Relaxed structures: SnGe2N4

Shear strain was applied to SnGe2N4 between [1-100] and [11-20]. The strain is the decrease of the right angle between them, in hundredths of a radian. Indices refer to the conventional cell of the ordered crystal (R3m). On the cubic axes of the simpler crystal in which Ge and Sn aren't told apart, [11-20] is of the type <110> and [1-100] is of the type <211>. Only the atoms relaxed in the strained cells.

SnGe2N4 (R3m), +1.2% shear strain between [1-100] and [11-20], relaxed in PBEsol (VASP):
14
Lattice="-1.7157 2.9925 -4.9609 3.4675 0.0208 -4.9609 -1.7518 -3.0133 -4.9609" pbc="T T T"
Sn 0 0.001 -13.03
Ge 0.852 -1.484 -10.55
Ge -1.718 -0.008 -10.548
Ge 0.866 1.492 -10.546
N 0 0 -9.491
Sn 0 0.011 -7.417
N 0.93 -1.625 -6.667
N -1.886 -0.014 -6.67
N 0.956 1.642 -6.673
N -0.891 1.551 -4.452
N -0.911 -1.568 -4.445
N 1.801 0.008 -4.448
Ge 0 -0.003 -3.772
N 0 -0.004 -1.749

SnGe2N4 (R3m), +2.4% shear strain between [1-100] and [11-20], relaxed in PBEsol (VASP):
14
Lattice="-1.6977 2.9821 -4.9609 3.4675 0.0416 -4.9609 -1.7698 -3.0237 -4.9609" pbc="T T T"
Sn 0 0.002 -13.03
Ge 0.846 -1.479 -10.552
Ge -1.718 -0.015 -10.548
Ge 0.873 1.496 -10.544
N 0 0 -9.491
Sn 0 0.021 -7.417
N 0.917 -1.616 -6.664
N -1.886 -0.028 -6.67
N 0.969 1.65 -6.676
N -0.882 1.543 -4.456
N -0.92 -1.577 -4.441
N 1.801 0.017 -4.448
Ge 0 -0.006 -3.771
N 0 -0.008 -1.749

SnGe2N4 (R3m), +3.6% shear strain between [1-100] and [11-20], relaxed in PBEsol (VASP):
14
Lattice="-1.6797 2.9717 -4.9609 3.4675 0.0624 -4.9609 -1.7878 -3.0341 -4.9609" pbc="T T T"
Sn -0.001 0.002 -13.031
Ge 0.839 -1.474 -10.554
Ge -1.717 -0.023 -10.548
Ge 0.88 1.5 -10.542
N 0 0 -9.49
Sn 0 0.032 -7.416
N 0.904 -1.607 -6.661
N -1.885 -0.042 -6.671
N 0.983 1.659 -6.679
N -0.872 1.535 -4.46
N -0.931 -1.586 -4.437
N 1.8 0.025 -4.447
Ge 0 -0.009 -3.771
N 0.001 -0.011 -1.75
